Relaxed structures: V4Mo3Ru

In V4Mo3Ru, every Ru atom was replaced by Mn, Fe or Ir. Each began in the structure of V4Mo3Ru, and the atoms and the lattice relaxed within its symmetry.

V4Mo3Ru (P4/mmm), relaxed in LDA (VASP):
{"group": "P4/mmm", "cell": {"a": 2.998, "c": 12.039}, "sites": [["Mo", "1c", 0.5, 0.5, 0], ["Mo", "2h", 0.5, 0.5, 0.252], ["Ru", "1d", 0.5, 0.5, 0.5], ["V", "2g", 0, 0, 0.1269], ["V", "2g", 0, 0, 0.3757]]}

V4Mo3Ru (P4/mmm), relaxed in OFR2 (VASP):
{"group": "P4/mmm", "cell": {"a": 3.026, "c": 12.165}, "sites": [["Mo", "1c", 0.5, 0.5, 0], ["Mo", "2h", 0.5, 0.5, 0.2523], ["Ru", "1d", 0.5, 0.5, 0.5], ["V", "2g", 0, 0, 0.1269], ["V", "2g", 0, 0, 0.3761]]}

V4Mo3Mn (P4/mmm), relaxed in PBEsol (GPAW):
{"group": "P4/mmm", "cell": {"a": 2.994, "c": 12.016}, "sites": [["Mn", "1d", 0.5, 0.5, 0.5], ["Mo", "1c", 0.5, 0.5, 0], ["Mo", "2h", 0.5, 0.5, 0.2558], ["V", "2g", 0, 0, 0.1287], ["V", "2g", 0, 0, 0.3836]]}

V4Mo3Ir (P4/mmm), relaxed in PBEsol (GPAW):
{"group": "P4/mmm", "cell": {"a": 3.028, "c": 12.161}, "sites": [["Ir", "1d", 0.5, 0.5, 0.5], ["Mo", "1c", 0.5, 0.5, 0], ["Mo", "2h", 0.5, 0.5, 0.2514], ["V", "2g", 0, 0, 0.1257], ["V", "2g", 0, 0, 0.3706]]}

V4Mo3Ir (P4/mmm), relaxed in LDA (VASP):
{"group": "P4/mmm", "cell": {"a": 3.004, "c": 12.082}, "sites": [["Ir", "1d", 0.5, 0.5, 0.5], ["Mo", "1c", 0.5, 0.5, 0], ["Mo", "2h", 0.5, 0.5, 0.2511], ["V", "2g", 0, 0, 0.1256], ["V", "2g", 0, 0, 0.3699]]}

V4Mo3Ir (P4/mmm), relaxed in OFR2 (VASP):
{"group": "P4/mmm", "cell": {"a": 3.034, "c": 12.18}, "sites": [["Ir", "1d", 0.5, 0.5, 0.5], ["Mo", "1c", 0.5, 0.5, 0], ["Mo", "2h", 0.5, 0.5, 0.2519], ["V", "2g", 0, 0, 0.1258], ["V", "2g", 0, 0, 0.3711]]}
